KLiTlBi (R3m)

This crystal was derived from KLiTlSb (R3m) by replacing Sb by Bi.

PBEsol: plane-wave DFT (VASP), gave the structure
PET-OMAD-S: machine-learned potential, relaxed for itself
r2SCAN: meta-GGA DFT (GPAW), relaxed for itself
MVS: meta-GGA DFT (VASP), at the PBEsol geometry

Computing times, on virtual CPUs of a shared Intel Xeon server
Method | k-points | One run
PBEsol (VASP) | 8×8×8 | not given
r2SCAN (GPAW) | 8×8×8 | 3.1 min on 8 CPUs
MVS (VASP) | 8×8×8 | not given
HSE06 (VASP) | 4×4×4 | not given
PET-OMAD-S | n/a | under 1 s on 1 CPU
One run is the wall time to compute the 4-atom cell from scratch, at fixed geometry with those k-points, plus any analysis of its bands, orbitals and charges, which differs between methods. Semilocal runs correct the energies, forces and stresses of HSE06 (VASP) for a coarse k-mesh, and a single run's time leaves them out.

Spin-orbit coupling is left out of the properties listed below, though the crystal holds Bi and Tl. MVS is the meta-GGA “made very simple”, a forerunner of SCAN.

The crystal is trigonal (R3m). Its primitive cell in extended XYZ format, in Å:
4
Lattice="-4.8343 0 0 2.4171 -4.1866 0 2.4171 1.3955 6.4224" pbc="T T T"
Li 0 -2.791 2.481
K 0 -2.791 6.321
Bi -2.417 -1.396 2.324
Tl 0 0 4.026

Property | Method and value
Band gap (eV) | PBEsol gives 0.00, r2SCAN gives 0.29, MVS gives 0.42
Formation energy (eV/atom) | PBEsol gives −0.324, PET-OMAD-S gives −0.328
Volume per atom (Å³) | PBEsol gives 32.50, PET-OMAD-S gives 32.29, r2SCAN gives 33.64
Bulk modulus (GPa) | PBEsol gives 17, PET-OMAD-S gives 18, r2SCAN gives 17
Harmonic-mean electron mass (m_e) | MVS gives 0.289
Harmonic-mean hole mass (m_e) | MVS gives 0.38
Shear modulus (GPa) | PBEsol gives 8, PET-OMAD-S gives 9, r2SCAN gives 8
Debye temperature from elasticity (K) | PBEsol gives 124, PET-OMAD-S gives 130, r2SCAN gives 124

It has no band gap in PBEsol. Local-orbital PBEsol+D3(BJ) in the program SIESTA disagrees on the volume per atom, giving 29.85 Å³.

At 0 K, PBEsol finds no imaginary vibration at the zone centre.